Relaxed structures: In2GaAl3P6

In In2GaAl3P6, one In atom in 6 (site 1 of 2) was replaced by Mg or Si. All runs used one cell of 36 atoms, in which the atoms and the lattice relaxed.

In2GaAl3P6 (C2), relaxed in r2SCAN:
{"group": "C2", "cell": {"a": 5.605, "b": 16.885, "c": 5.606, "beta": 90.07}, "sites": [["Al", "2a", 0, 0.3293, 0], ["Al", "2b", 0, 0.1708, 0.5], ["Al", "2b", 0, 0.8292, 0.5], ["Ga", "2a", 0, 0.6709, 0], ["In", "2a", 0, 0.9999, 0], ["In", "2b", 0, 0.5001, 0.5], ["P", "4c", 0.2498, 0.407, 0.7497], ["P", "4c", 0.2499, 0.0928, 0.7501], ["P", "4c", 0.25, 0.7501, 0.75]]}

In2GaAl3P6 (C2), relaxed in PBEsol:
{"group": "C2", "cell": {"a": 5.593, "b": 16.815, "c": 5.594, "beta": 90.09}, "sites": [["Al", "2a", 0, 0.3294, 0], ["Al", "2b", 0, 0.1708, 0.5], ["Al", "2b", 0, 0.8293, 0.5], ["Ga", "2a", 0, 0.6707, 0], ["In", "2a", 0, 0.9999, 0], ["In", "2b", 0, 0.5002, 0.5], ["P", "4c", 0.2496, 0.75, 0.7504], ["P", "4c", 0.2498, 0.4073, 0.7495], ["P", "4c", 0.2499, 0.5926, 0.2497]]}

In2GaAl3P6 (C2), relaxed in HSE06:
{"group": "C2", "cell": {"a": 5.605, "b": 16.88, "c": 5.606, "beta": 90.04}, "sites": [["Al", "2a", 0, 0.3293, 0], ["Al", "2b", 0, 0.1708, 0.5], ["Al", "2b", 0, 0.8293, 0.5], ["Ga", "2a", 0, 0.6709, 0], ["In", "2a", 0, 0.9999, 0], ["In", "2b", 0, 0.5, 0.5], ["P", "4c", 0.2496, 0.0925, 0.7497], ["P", "4c", 0.2497, 0.2502, 0.2503], ["P", "4c", 0.2499, 0.4072, 0.7498]]}

Mg substituting for In (site 1 of 2) in In2GaAl3P6 (C2), 1 in 6, relaxed in r2SCAN:
36
Lattice="-5.5571 0 -5.5532 -2.8019 -8.5203 5.5765 -2.8019 8.5203 5.5765" pbc="T T T"
P -6.962 -1.584 -1.38
P -4.171 1.585 -1.388
P -6.957 4.254 -1.368
Al -5.589 -5.619 0.004
In -5.568 0.003 0.01
Ga -5.579 5.611 0.032
P -6.967 -4.257 1.414
P -4.173 -1.581 1.401
P -6.974 1.571 1.415
P -1.369 1.588 1.373
P -4.184 4.244 1.396
P -6.993 6.922 1.389
Al -8.381 -5.612 2.796
Al -2.78 -5.612 2.804
Al -5.58 -2.896 2.8
In -8.397 0.025 2.838
In -2.764 0.025 2.762
Al -5.58 2.909 2.8
Al -8.356 5.606 2.804
Al -2.805 5.606 2.796
In -5.58 8.51 2.8
P -4.194 -4.257 4.186
P -6.988 -1.581 4.199
P -9.792 1.588 4.227
P -4.187 1.571 4.185
P -6.977 4.244 4.204
P -4.168 6.922 4.211
Mg -2.802 -8.482 5.577
Al -5.572 -5.619 5.596
Ga -2.802 -2.906 5.577
In -5.593 0.003 5.59
Al -2.802 2.911 5.577
Ga -5.582 5.611 5.568
P -4.199 -1.584 6.98
P -6.99 1.585 6.988
P -4.204 4.254 6.967

Mg substituting for In (site 1 of 2) in In2GaAl3P6 (C2), 1 in 6, relaxed in PBEsol:
36
Lattice="-5.5482 0 -5.542 -2.7931 -8.4896 5.561 -2.7931 8.4896 5.561" pbc="T T T"
P -6.949 -1.573 -1.38
P -4.161 1.573 -1.389
P -6.94 4.242 -1.365
Al -5.577 -5.601 0.003
In -5.555 0.003 0.006
Ga -5.565 5.594 0.03
P -6.953 -4.238 1.406
P -4.162 -1.569 1.394
P -6.959 1.56 1.408
P -1.364 1.58 1.369
P -4.175 4.228 1.387
P -6.976 6.899 1.382
Al -8.36 -5.591 2.786
Al -2.775 -5.591 2.794
Al -5.567 -2.882 2.79
In -8.379 0.024 2.826
In -2.756 0.024 2.754
Al -5.567 2.896 2.79
Al -8.337 5.585 2.795
Al -2.798 5.585 2.785
In -5.567 8.472 2.79
P -4.182 -4.238 4.174
P -6.973 -1.569 4.186
P -9.77 1.58 4.211
P -4.176 1.56 4.172
P -6.959 4.228 4.193
P -4.158 6.899 4.198
Mg -2.793 -8.458 5.561
Al -5.557 -5.601 5.577
Ga -2.793 -2.892 5.561
In -5.579 0.003 5.574
Al -2.793 2.899 5.561
Ga -5.569 5.594 5.55
P -4.194 4.242 6.945
P -4.185 -1.573 6.959
P -6.973 1.573 6.969

Mg substituting for In (site 1 of 2) in In2GaAl3P6 (C2), 1 in 6, relaxed in HSE06:
36
Lattice="-5.5629 0 -5.5711 -2.7908 -8.51 5.5805 -2.7908 8.51 5.5805" pbc="T T T"
P -6.957 -1.574 -1.395
P -4.171 1.58 -1.396
P -6.958 4.251 -1.384
Al -5.584 -5.613 -0.003
In -5.566 -0.002 0.002
Ga -5.575 5.604 0.021
P -6.958 -4.251 1.407
P -4.171 -1.57 1.399
P -6.968 1.569 1.406
P -1.368 1.589 1.375
P -4.177 4.239 1.393
P -6.989 6.919 1.383
Al -8.369 -5.606 2.788
Al -2.775 -5.606 2.802
Al -5.572 -2.894 2.795
In -8.388 0.019 2.828
In -2.756 0.019 2.762
Al -5.572 2.9 2.795
Al -8.345 5.598 2.797
Al -2.799 5.598 2.793
In -5.572 8.495 2.795
P -4.187 -4.251 4.183
P -6.974 -1.57 4.191
P -9.777 1.589 4.215
P -4.177 1.569 4.184
P -6.967 4.239 4.197
P -4.156 6.919 4.207
Mg -2.791 -8.476 5.581
Al -5.56 -5.613 5.593
Ga -2.791 -2.904 5.581
In -5.579 -0.002 5.588
Al -2.791 2.904 5.581
Ga -5.57 5.604 5.569
P -4.187 -1.574 6.985
P -6.974 1.58 6.986
P -4.187 4.251 6.973

Si substituting for In (site 1 of 2) in In2GaAl3P6 (C2), 1 in 6, relaxed in r2SCAN:
36
Lattice="-5.5987 0 -5.5739 -2.7841 -8.3774 5.5587 -2.7841 8.3774 5.5587" pbc="T T T"
P -6.987 -1.552 -1.398
P -4.204 1.567 -1.373
P -6.989 4.157 -1.431
Al -5.605 -5.521 -0.025
In -5.609 0.003 0.018
Ga -5.606 5.513 -0.033
P -1.284 1.428 1.267
P -7.071 6.961 1.264
P -6.984 -4.196 1.369
P -4.197 -1.566 1.386
P -7.013 1.561 1.419
P -4.182 4.225 1.413
Al -8.361 -5.555 2.729
In -2.763 -0.024 2.743
Al -8.394 5.555 2.73
In -5.583 -8.342 2.772
Al -2.806 -5.555 2.814
Al -5.583 -2.88 2.772
In -8.404 -0.024 2.801
Al -5.583 2.877 2.772
Al -2.773 5.555 2.813
P -4.154 1.561 4.124
P -6.985 4.225 4.131
P -4.183 -4.196 4.174
P -6.97 -1.566 4.157
P -9.883 1.428 4.277
P -4.096 6.961 4.279
In -5.558 0.003 5.525
Si -2.784 -8.375 5.559
Al -5.562 -5.521 5.568
Ga -2.784 -2.865 5.559
Al -2.784 2.85 5.559
Ga -5.561 5.513 5.577
P -4.18 -1.552 6.941
P -6.963 1.567 6.917
P -4.178 4.157 6.975

Si substituting for In (site 1 of 2) in In2GaAl3P6 (C2), 1 in 6, relaxed in PBEsol:
36
Lattice="-5.5849 0 -5.5628 -2.777 -8.3465 5.5474 -2.777 8.3465 5.5474" pbc="T T T"
P -6.969 -1.543 -1.393
P -4.194 1.558 -1.368
P -6.97 4.141 -1.429
Al -5.591 -5.5 -0.029
In -5.597 0.004 0.021
Si 0 -0.001 0
Ga -5.593 5.494 -0.035
P -1.281 1.419 1.265
P -7.047 6.935 1.261
P -6.968 -4.179 1.363
P -4.186 -1.556 1.382
P -6.999 1.551 1.42
P -4.176 4.213 1.408
Al -8.34 -5.537 2.722
In -2.753 -0.026 2.736
Al -8.37 5.536 2.723
In -5.569 -8.309 2.766
Al -2.799 -5.537 2.81
Al -5.569 -2.87 2.766
In -8.386 -0.026 2.796
Al -5.569 2.865 2.766
Al -2.769 5.536 2.809
P -6.953 -1.556 4.15
P -4.14 1.551 4.112
P -6.963 4.213 4.124
P -4.171 -4.179 4.169
P -9.858 1.419 4.267
P -4.092 6.935 4.271
Ga -2.777 -2.852 5.547
In -5.542 0.004 5.511
Al -2.777 2.838 5.547
Al -5.548 -5.5 5.561
Ga -5.546 5.494 5.567
P -4.17 -1.543 6.925
P -6.945 1.558 6.9
P -4.169 4.141 6.96

Si substituting for In (site 1 of 2) in In2GaAl3P6 (C2), 1 in 6, relaxed in HSE06:
36
Lattice="-5.6087 0 -5.558 -2.7885 -8.3765 5.5422 -2.7885 8.3765 5.5422" pbc="T T T"
P -6.995 -1.546 -1.394
P -4.21 1.565 -1.371
P -7.001 4.153 -1.432
Al -5.613 -5.519 -0.023
In -5.617 0.006 0.018
Ga -5.614 5.515 -0.036
P -1.285 1.422 1.257
P -7.09 6.965 1.26
P -6.993 -4.196 1.367
P -4.206 -1.558 1.385
P -7.027 1.559 1.415
P -4.19 4.223 1.408
Al -8.371 -5.56 2.717
In -2.763 -0.024 2.734
Al -8.408 5.554 2.722
In -5.593 -8.346 2.763
Al -2.814 -5.56 2.809
Al -5.593 -2.879 2.763
In -8.423 -0.024 2.792
Al -5.593 2.875 2.763
Al -2.777 5.554 2.804
P -6.98 -1.558 4.141
P -4.158 1.559 4.111
P -6.995 4.223 4.118
P -4.193 -4.196 4.159
P -9.901 1.422 4.27
P -4.095 6.965 4.267
Al -5.572 -5.519 5.549
Ga -2.788 -2.867 5.542
In -5.569 0.006 5.508
Al -2.788 2.852 5.542
Si -2.788 8.372 5.542
Ga -5.571 5.515 5.562
P -4.19 -1.546 6.92
P -6.976 1.565 6.897
P -4.185 4.153 6.959
